Computed properties of Al6BAs7 (R3m)

This crystal was derived from Al6BP7 (R3m; itself made from AlP by substitution) by replacing P by As.

How was it computed?
Structure relaxed by r2SCAN in our DFT code. Also run on that structure: the hybrid HSE06 (our DFT code).

Computing times, on virtual CPUs of a shared AMD EPYC server
Method | k-points | One run
r2SCAN (our DFT code) | 8×8×8 | 2.3 min on 2 CPUs
TPSS (VASP) | 8×8×8 | not given
TASK (VASP) | 8×8×8 | not given
LC-ωPBE+SOC (our DFT code) | 4×4×4 | 7.6 min on 12 CPUs
LC-ωPBE (VASP) | 4×4×4 | not given
HSE06 (our DFT code) | 8×8×8 | 1.9 min on 16 CPUs
One run is the wall time to compute the 14-atom cell from scratch, at fixed geometry with those k-points, plus any analysis of its bands, orbitals and charges, which differs between methods.

For the thermal conductivity, force constants were fitted to randomly displaced supercells, with k-meshes of their own, for the phonons' Boltzmann equation with three-phonon, four-phonon and isotope scattering. The crystal is perfect, ordered and at its 0 K volume, and conduction and scattering by electrons are left out. With r2SCAN or PBEsol, half of about 90 measured crystals came within a fifth and nine in ten within a factor of 2, not counting the softest and most anharmonic, for which no value is given. A random alloy can conduct several times less than an ordered one, and tens of times less if its masses differ widely. A learned potential lacks long-range dipole forces, and is typically 10 to 25% from DFT. A review of the runs doubts the band gap from LC-ωPBE (VASP), as the result may have an error that comes from the set-up or the analysis. A review of the runs doubts the band gap from LC-ωPBE (VASP), as the k-mesh, or the interpolation on it, may be too coarse.

What does the calculation predict?
Property | Method and value
Band gap (eV) | r2SCAN gives 0.62, HSE06 gives 1.03
Formation energy (eV/atom) | r2SCAN gives −0.454
Volume per atom (Å³) | r2SCAN gives 21.65
Mean lattice thermal conductivity at 300 K (W/(m K)) | r2SCAN gives 24.2

In r2SCAN the gap is direct; the valence edge is mainly As p; the conduction edge is mainly B s and As s. LC-ωPBE typically makes a semiconductor's gap 4.5 eV too wide. The hybrid LC-ωPBE in the program VASP disagrees on the band gap, giving 9.52 eV. LC-ωPBE typically makes a semiconductor's gap 4.5 eV too wide. The hybrid LC-ωPBE+SOC in our DFT code disagrees on the band gap, giving 5.46 eV.

What is known of its stability?
At 0 K, r2SCAN finds no imaginary vibration at the zone centre.

Where are the atoms?
data_Al6BAs7
_symmetry_space_group_name_H-M 'R3m'
_symmetry_Int_Tables_number 160
_cell_length_a 3.936
_cell_length_b 3.936
_cell_length_c 67.8
_cell_angle_alpha 90
_cell_angle_beta 90
_cell_angle_gamma 120
loop_
_atom_site_label
_atom_site_fract_x
_atom_site_fract_y
_atom_site_fract_z
B1 0 0 0.2844
Al1 0 0 0.9971
Al2 0 0 0.7125
Al3 0 0 0.428
Al4 0 0 0.1435
Al5 0 0 0.859
Al6 0 0 0.5744
As1 0 0 0.6763
As2 0 0 0.3918
As3 0 0 0.1073
As4 0 0 0.8228
As5 0 0 0.5383
As6 0 0 0.2538
As7 0 0 0.9607